Relaxed structures: Ta3NbMo2

Films of Ta3NbMo2 with (110) faces were cut to different thicknesses. Each has the bulk's composition, and bare surfaces. The in-plane lattice was held at the bulk's, and all atoms relaxed.

The (110) surface of Ta3NbMo2 (P4/mmm), 4.5 Å film, relaxed in r2SCAN:
12
Lattice="9.8404 0 0 0 4.5667 0 0 0 15.2714" pbc="T T F"
Mo 1.613 0 6.573
Nb 4.92 0 6.556
Mo 8.227 0 6.573
Ta 0 2.283 6.588
Ta 3.158 2.283 6.605
Ta 6.683 2.283 6.605
Ta 0 0 8.684
Ta 3.158 0 8.666
Ta 6.683 0 8.666
Mo 1.613 2.283 8.698
Nb 4.92 2.283 8.715
Mo 8.227 2.283 8.698

The (110) surface of Ta3NbMo2 (P4/mmm), 4.5 Å film, relaxed in PBEsol:
12
Lattice="9.7295 0 0 0 4.5421 0 0 0 15.2714" pbc="T T F"
Mo 1.594 0 6.594
Nb 4.865 0 6.553
Mo 8.135 0 6.594
Ta 0 2.271 6.582
Ta 3.145 2.271 6.604
Ta 6.585 2.271 6.604
Ta 0 0 8.689
Ta 3.145 0 8.668
Ta 6.585 0 8.668
Mo 1.594 2.271 8.677
Nb 4.865 2.271 8.718
Mo 8.135 2.271 8.677

The (110) surface of Ta3NbMo2 (P4/mmm), 6.8 Å film, relaxed in r2SCAN:
18
Lattice="9.8404 0 0 0 4.5667 0 0 0 17.5428" pbc="T T F"
Nb 4.92 0 6.446
Mo 1.626 0 6.533
Mo 8.214 0 6.533
Ta 3.177 2.283 6.549
Ta 6.663 2.283 6.549
Ta 0 2.283 6.576
Ta 0 0 8.771
Ta 3.22 0 8.771
Ta 6.621 0 8.771
Mo 1.631 2.283 8.771
Nb 4.92 2.283 8.771
Mo 8.209 2.283 8.771
Mo 1.626 0 11.01
Mo 8.214 0 11.01
Ta 0 2.283 10.967
Ta 3.177 2.283 10.994
Ta 6.663 2.283 10.994
Nb 4.92 0 11.097

The (110) surface of Ta3NbMo2 (P4/mmm), 6.8 Å film, relaxed in PBEsol:
18
Lattice="9.7295 0 0 0 4.5421 0 0 0 17.5428" pbc="T T F"
Nb 4.865 0 6.469
Mo 1.609 0 6.556
Mo 8.121 0 6.556
Ta 0 2.271 6.58
Ta 3.153 2.271 6.555
Ta 6.576 2.271 6.555
Ta 0 0 8.771
Ta 3.193 0 8.771
Ta 6.536 0 8.771
Mo 1.614 2.271 8.771
Nb 4.865 2.271 8.771
Mo 8.115 2.271 8.771
Mo 1.609 0 10.986
Mo 8.121 0 10.986
Ta 0 2.271 10.963
Ta 3.153 2.271 10.987
Ta 6.576 2.271 10.987
Nb 4.865 0 11.074

The (110) surface of Ta3NbMo2 (P4/mmm), 9.1 Å film, relaxed in r2SCAN:
24
Lattice="9.8404 0 0 0 4.5667 0 0 0 19.8141" pbc="T T F"
Mo 1.622 0 6.545
Nb 4.92 0 6.525
Mo 8.218 0 6.545
Ta 0 2.283 6.614
Ta 3.143 2.283 6.576
Ta 6.697 2.283 6.576
Nb 4.92 2.283 8.722
Ta 0 0 8.757
Ta 3.202 0 8.753
Ta 6.638 0 8.753
Mo 1.63 2.283 8.762
Mo 8.211 2.283 8.762
Mo 1.63 0 11.052
Nb 4.92 0 11.093
Mo 8.211 0 11.052
Ta 0 2.283 11.057
Ta 3.202 2.283 11.061
Ta 6.638 2.283 11.061
Ta 0 0 13.2
Ta 3.143 0 13.238
Ta 6.697 0 13.238
Mo 1.622 2.283 13.269
Nb 4.92 2.283 13.289
Mo 8.218 2.283 13.269

The (110) surface of Ta3NbMo2 (P4/mmm), 9.1 Å film, relaxed in PBEsol:
24
Lattice="9.7295 0 0 0 4.5421 0 0 0 19.8141" pbc="T T F"
Nb 4.865 0 6.538
Mo 1.605 0 6.58
Mo 8.124 0 6.58
Ta 0 2.271 6.625
Ta 3.127 2.271 6.587
Ta 6.602 2.271 6.587
Nb 4.865 2.271 8.73
Ta 0 0 8.764
Ta 3.182 0 8.76
Ta 6.547 0 8.76
Mo 1.613 2.271 8.767
Mo 8.116 2.271 8.767
Mo 1.613 0 11.047
Mo 8.116 0 11.047
Nb 4.865 0 11.084
Ta 0 2.271 11.05
Ta 3.182 2.271 11.054
Ta 6.547 2.271 11.054
Ta 0 0 13.189
Ta 3.127 0 13.227
Ta 6.602 0 13.227
Mo 1.605 2.271 13.235
Mo 8.124 2.271 13.235
Nb 4.865 2.271 13.276
